Relaxed structures: PdPbF6

In PdPbF6, a fraction x of the Pb atoms was replaced by Sn. Every composition used one cell of 16 atoms with 2 of these sites, and the atoms and the lattice relaxed.

PdPbF6 (R-3m), relaxed in HSE06 (VASP):
{"group": "R-3m", "cell": {"a": 7.344, "c": 7.03}, "sites": [["F", "18h", 0.0989, 0.5495, 0.335], ["Pb", "3a", 0, 0, 0], ["Pd", "3b", 0, 0, 0.5]]}

Pd2SnPbF12 (R-3m), unstable to distortion according to a learned potential, relaxed in PBEsol (GPAW):
{"group": "R-3m", "cell": {"a": 7.252, "c": 13.842}, "sites": [["F", "18h", 0.095, 0.5475, 0.3326], ["F", "18h", 0.096, 0.548, 0.8259], ["Pb", "3b", 0, 0, 0.5], ["Pd", "6c", 0, 0, 0.2472], ["Sn", "3a", 0, 0, 0]]}

Pd2SnPbF12 (R-3m), unstable to distortion according to a learned potential, relaxed in r2SCAN (VASP):
{"group": "R-3m", "cell": {"a": 7.23, "c": 13.944}, "sites": [["F", "18h", 0.0936, 0.5468, 0.3335], ["F", "18h", 0.0948, 0.5474, 0.8276], ["Pb", "3b", 0, 0, 0.5], ["Pd", "6c", 0, 0, 0.2475], ["Sn", "3a", 0, 0, 0]]}

PdSnF6 (R-3m), relaxed in HSE06 (VASP):
{"group": "R-3m", "cell": {"a": 7.273, "c": 6.985}, "sites": [["F", "18h", 0.0968, 0.5484, 0.3364], ["Pd", "3b", 0, 0, 0.5], ["Sn", "3a", 0, 0, 0]]}
